Relaxed structures: SrCu4As2

Films of SrCu4As2 with (10-10) faces were cut to different thicknesses. Each has the bulk's composition, and bare surfaces. The in-plane lattice was held at the bulk's, and all atoms relaxed.

SrCu4As2 (R-3m), relaxed in PBE:
{"group": "R-3m", "cell": {"a": 4.202, "c": 23.734}, "sites": [["As", "6c", 0, 0, 0.2481], ["Cu", "6c", 0, 0, 0.1447], ["Cu", "6c", 0, 0, 0.4403], ["Sr", "3a", 0, 0, 0]]}

The (10-10) surface of SrCu4As2 (R-3m), 3.6 Å film, relaxed in PBE:
21
Lattice="4.2016 0 0 0 23.7347 0 0 0 15.4258" pbc="T T F"
Cu 2.101 2.895 5.879
As 2.101 21.083 5.973
Cu 2.101 5.348 6.58
As 2.101 10.021 6.562
As 0 2.397 6.971
Cu 2.101 18.88 6.963
Cu 0 20.896 7.016
Sr 2.101 0.059 7.227
Cu 2.101 12.39 7.211
Cu 0 11.107 7.34
Sr 0 7.912 7.713
Cu 0 4.716 8.086
Cu 2.101 3.433 8.214
Sr 2.101 15.765 8.198
Cu 0 18.662 8.41
As 0 13.426 8.455
Cu 2.101 20.678 8.463
Cu 2.101 10.475 8.846
As 2.101 5.802 8.863
Cu 2.101 12.928 9.547
As 2.101 18.475 9.453

The (10-10) surface of SrCu4As2 (R-3m), 4.9 Å film, relaxed in PBE:
28
Lattice="4.2016 0 0 0 23.7347 0 0 0 16.6387" pbc="T T F"
As 2.101 20.989 5.883
As 0 2.099 6.386
Sr 2.101 15.746 6.573
Cu 2.101 3.211 6.662
Cu 2.101 18.906 6.893
Cu 0 20.664 6.983
Cu 2.101 12.205 7.156
As 2.101 9.803 7.432
As 0 13.606 7.42
Cu 0 4.356 7.456
Cu 0 17.89 7.554
Sr 2.101 23.722 7.558
Cu 2.101 5.574 7.839
Cu 0 10.901 8
Cu 2.101 20.745 8.639
Cu 0 2.338 8.8
Sr 0 7.924 9.081
Cu 2.101 13.756 9.085
Cu 2.101 3.555 9.182
As 2.101 18.04 9.218
As 0 21.843 9.207
Cu 0 19.441 9.482
Cu 2.101 10.983 9.656
Cu 0 12.74 9.746
Cu 0 4.701 9.977
Sr 0 15.9 10.066
As 2.101 5.813 10.253
As 0 10.657 10.755

The (10-10) surface of SrCu4As2 (R-3m), 6.1 Å film, relaxed in PBE:
35
Lattice="4.2016 0 0 0 23.7347 0 0 0 17.8516" pbc="T T F"
Sr 0 9.215 5.636
As 2.101 11.474 5.744
Cu 2.101 4.746 6.501
Cu 2.101 2.237 6.574
Cu 0 12.286 6.639
As 0 1.238 6.866
As 2.101 7.369 6.9
As 2.101 19.106 7.085
Cu 0 6.129 7.175
Cu 0 3.592 7.262
Sr 2.101 15.765 7.358
Cu 2.101 9.98 7.797
Cu 2.101 12.659 7.858
Cu 0 18.991 8.248
As 0 13.916 8.581
Cu 2.101 3.357 8.734
Cu 2.101 5.803 8.66
Sr 2.101 0 8.926
Cu 2.101 20.378 9.118
Cu 2.101 17.932 9.191
As 0 9.819 9.271
Cu 0 4.744 9.604
Cu 2.101 11.075 9.993
Cu 2.101 13.755 10.054
Sr 2.101 7.969 10.493
Cu 0 20.143 10.59
Cu 0 17.606 10.677
As 2.101 4.629 10.766
As 2.101 16.366 10.951
As 0 22.497 10.986
Cu 0 11.449 11.213
Cu 2.101 21.498 11.278
Cu 2.101 18.988 11.351
As 2.101 12.26 12.108
Sr 0 14.519 12.216
